Computed properties of NbW2ReS8 (Pmm2)

The starting structure is that of WS2 (P6_3/mmc), with 1/4 of the W replaced by Re and 1/4 of the W replaced by Nb in one ordered arrangement.

VASP relaxed the cell in rev-vdW-DF2, with PBE PAW potentials (S, Nb_sv, W_sv, Re), a 450 eV cutoff, Gaussian smearing of 0.02 eV. That geometry also served for G0W0@PBE (VASP).

Computing times, on virtual CPUs of a shared server
Method | k-points | One run
rev-vdW-DF2 (VASP) | 8×2×4 | not given
r2SCAN (Quantum ESPRESSO) | 8×2×4 | 6.5 min on 8 CPUs
HSE06@PBE (GPAW) | 4×1×3 | not given
G0W0@PBE (VASP) | 4×1×2 | not given
One run is the wall time to compute the 12-atom cell from scratch, at fixed geometry with those k-points, plus any analysis of its bands, orbitals and charges, which differs between methods.

The G0W0@PBE gap is rough, as its k-mesh is coarse. Spin-orbit coupling is left out of the properties listed below, though the crystal holds Re and W. The formation energy's elemental references include the S8 molecule. In rev-vdW-DF2, the conduction edge lies off the points of symmetry and was only roughly located, which at times puts the electron mass 10% or more off.

The crystal is orthorhombic (Pmm2). Its primitive cell in JSON:
{"lattice_angstrom": [[0.0, 0.0, -3.1806], [0.0, 12.3865, 0.0], [5.5109, 0.0, 0.0]], "species": ["S", "S", "S", "S", "S", "S", "S", "S", "Nb", "W", "W", "Re"], "fractional": [[0.0, 0.3702, 0.3396], [0.5, 0.8729, 0.1679], [0.0, 0.6298, 0.3396], [0.5, 0.1271, 0.1679], [0.5, 0.3737, 0.8253], [0.0, 0.873, 0.6682], [0.5, 0.6263, 0.8253], [0.0, 0.127, 0.6682], [0.5, 0.5, 0.1656], [0.0, 0.0, 0.3349], [0.5, 0.0, 0.8347], [0.0, 0.5, 0.6626]]}

Property | Method and value
Band gap (eV) | rev-vdW-DF2 gives 0.64, G0W0@PBE gives 1.08
Formation energy (eV/atom) | rev-vdW-DF2 gives −1.004
Volume per atom (Å³) | rev-vdW-DF2 gives 18.09
Harmonic-mean electron mass (m_e) | rev-vdW-DF2 gives 0.671

In rev-vdW-DF2 the gap is indirect; the valence edge is mainly W d and S p; the conduction edge is mainly Re d and S p. The tight-binding model GFN1-xTB disagrees on the volume per atom, giving 16.48 Å³.